Computed properties of Li2LaRhO4 (P2/m)

This crystal was built from Li2ScRhO4 (P2/m) by replacing Sc by La.

Method
PBEsol: plane-wave DFT (VASP), gave the structure
HSE06: hybrid DFT (Quantum ESPRESSO), at the PBEsol geometry
SevenNet-l3i5: machine-learned potential, relaxed for itself

Computing times, on virtual CPUs of a shared Intel Xeon server
Method | k-points | One run
PBEsol (VASP) | 5×8×5 | not given
r2SCAN (VASP) | 5×8×5 | not given
TASK (VASP) | 5×8×5 | not given
M06-HF (VASP) | 3×5×3 | not given
HSE06 (Quantum ESPRESSO) | 3×5×3 | 6 min on 16 CPUs
HSE06+BSE (VASP) | 6×9×5 | not given
SevenNet-l3i5 | n/a | 1 s on 1 CPU
PBEsol+DMFT (w2dynamics) | 10×8×6 | not given
One run is the wall time to compute the 8-atom cell from scratch, at fixed geometry with those k-points, plus any analysis of its bands, orbitals and charges, which differs between methods. The time of a method with +BSE in its name includes its semilocal bands and screening, but not the run whose gap it borrows. DMFT's k-points and times are for primitive cells, which can have fewer atoms, and one run covers its bands and all the iterations of its loop.

A machine-learned potential finds that this structure, once disturbed, distorts and gains at least 59 meV per atom. The HSE06 k-mesh misses a band edge, which was reached by a step of 0.13 eV along the PBEsol bands.

Structure
data_Li2LaRhO4
_symmetry_space_group_name_H-M 'P2/m'
_symmetry_Int_Tables_number 10
_cell_length_a 5.234
_cell_length_b 3.352
_cell_length_c 5.387
_cell_angle_alpha 90
_cell_angle_beta 105.14
_cell_angle_gamma 90
loop_
_atom_site_label
_atom_site_fract_x
_atom_site_fract_y
_atom_site_fract_z
Li1 0 0 0
Li2 0.5 0.5 0
O1 0.7446 0 0.2372
O2 0.3301 0.5 0.2778
La1 0 0.5 0.5
Rh1 0.5 0 0.5

Properties
Method | Band gap (eV) | Formation energy (eV/atom) | Volume per atom (Å³) | Bulk modulus (GPa)
PBEsol | 1.09 | −1.954 | 11.40 | 90
HSE06 | 2.91 | n/a | n/a | n/a
SevenNet-l3i5 | n/a | −1.854 | 12.08 | 72

In PBEsol the gap is indirect; the valence edge is mainly Rh d and O p; the conduction edge is mainly Rh d and O p. M06-HF typically makes a semiconductor's gap 4.5 eV too wide. The hybrid M06-HF in the program VASP disagrees on the band gap, giving 10.95 eV. Dynamical mean-field theory (PBEsol+DMFT in w2dynamics; U = 4.5 eV and J = 0.67 eV on Rh d; a static U of 8 eV on O p; no 4f states) describes the paramagnet at 600 K. Such results depend on U and J, and a gap is typically 0.6 eV off. The paramagnet is an insulator, whose states are 70% Rh d just below the gap and 69% just above. It has a gap of about 1.9 eV and no large unscreened d moment.

Stability
At 0 K, PBEsol finds it unstable, with imaginary vibration at the zone centre (down to 169i cm⁻¹).